Relaxed structures: In2Ge2O7

The amount of Ta in In2Ge2O7 was varied, by putting it in place of one In atom in cells of 33 and 22 atoms. In each cell the atoms and the lattice relaxed.

Ta substituting for In in In2Ge2O7 (C2/m), 16.7% Ta, relaxed in r2SCAN:
{"group": "C2", "cell": {"a": 13.297, "b": 8.725, "c": 7.538, "beta": 94.15}, "sites": [["Ge", "4c", 0.0816, 0.3335, 0.2934], ["Ge", "4c", 0.1013, 0.8466, 0.3827], ["Ge", "4c", 0.2175, 0.834, 0.9468], ["In", "2a", 0, 0.6306, 0], ["In", "4c", 0.156, 0.509, 0.6762], ["In", "4c", 0.199, 0.1222, 0.6631], ["O", "2b", 0, 0.9095, 0.5], ["O", "4c", 0.0024, 0.4808, 0.7751], ["O", "4c", 0.0398, 0.1646, 0.1809], ["O", "4c", 0.0527, 0.8381, 0.1562], ["O", "4c", 0.1083, 0.3068, 0.5221], ["O", "4c", 0.1351, 0.9953, 0.8995], ["O", "4c", 0.1522, 0.6626, 0.8985], ["O", "4c", 0.1538, 0.6688, 0.4486], ["O", "4c", 0.1905, 0.9942, 0.4193], ["O", "4c", 0.2008, 0.3899, 0.2183], ["O", "4c", 0.2183, 0.3212, 0.8436], ["Ta", "2a", 0, 0.0248, 0]]}

Ta substituting for In in In2Ge2O7 (C2/m), 16.7% Ta, relaxed in PBEsol:
{"group": "C2", "cell": {"a": 13.328, "b": 8.732, "c": 7.529, "beta": 93.82}, "sites": [["Ge", "4c", 0.082, 0.3338, 0.2956], ["Ge", "4c", 0.1017, 0.8468, 0.3823], ["Ge", "4c", 0.2161, 0.834, 0.9463], ["In", "2a", 0, 0.6302, 0], ["In", "4c", 0.1558, 0.5077, 0.6762], ["In", "4c", 0.2008, 0.1214, 0.6643], ["O", "2b", 0, 0.9118, 0.5], ["O", "4c", 0.0023, 0.4817, 0.7735], ["O", "4c", 0.042, 0.1645, 0.1792], ["O", "4c", 0.0545, 0.8394, 0.1533], ["O", "4c", 0.1077, 0.3039, 0.5259], ["O", "4c", 0.1338, 0.9963, 0.894], ["O", "4c", 0.1519, 0.6606, 0.8985], ["O", "4c", 0.1533, 0.6674, 0.4476], ["O", "4c", 0.1909, 0.9953, 0.4202], ["O", "4c", 0.2019, 0.3928, 0.2208], ["O", "4c", 0.2192, 0.3204, 0.843], ["Ta", "2a", 0, 0.0255, 0]]}

Ta substituting for In in In2Ge2O7 (C2/m), 25% Ta, relaxed in r2SCAN (doubtful):
22
Lattice="7.1028 0 0.0299 -2.4358 -4.4044 -4.7597 -2.4358 4.4044 -4.7597" pbc="T T T"
O -0.759 0.046 -8.277
Ge -3.593 0 -7.601
O 1.808 -0.376 -7.437
Ge 0.215 -0.034 -6.814
O -2.811 -0.043 -6.06
O 0.257 1.496 -5.911
O 3.18 -2.933 -5.714
O -0.237 -1.321 -5.732
O 2.74 3.031 -5.738
In -2.436 -1.672 -4.76
In -2.436 1.823 -4.76
In 1.116 -2.619 -4.745
Ta 1.116 2.736 -4.745
O -0.949 -2.933 -3.776
O 2.468 -1.321 -3.757
O -0.509 3.031 -3.751
O 1.974 1.496 -3.578
O 5.042 -0.043 -3.43
Ge 2.016 -0.034 -2.675
O 0.424 -0.376 -2.052
Ge 5.824 0 -1.888
O 2.99 0.046 -1.213

Ta substituting for In in In2Ge2O7 (C2/m), 25% Ta, relaxed in PBEsol:
22
Lattice="7.0844 0 0.0339 -2.4321 -4.4061 -4.7734 -2.4321 4.4061 -4.7734" pbc="T T T"
O -0.795 0.034 -8.3
Ge -3.588 0.007 -7.632
O 1.784 -0.412 -7.522
Ge 0.207 -0.04 -6.843
O -2.81 -0.018 -6.074
O 0.265 1.498 -5.935
O 3.161 -2.912 -5.728
O -0.249 -1.328 -5.75
O 2.76 3.023 -5.722
In 1.11 -2.618 -4.756
In -2.432 -1.66 -4.773
In -2.432 1.839 -4.773
Ta 1.11 2.735 -4.756
O -0.941 -2.912 -3.785
O 2.469 -1.328 -3.763
O -0.54 3.023 -3.791
O 1.955 1.498 -3.578
O 5.031 -0.018 -3.439
Ge 2.014 -0.04 -2.67
O 0.436 -0.412 -1.991
Ge 5.808 0.007 -1.881
O 3.015 0.034 -1.213
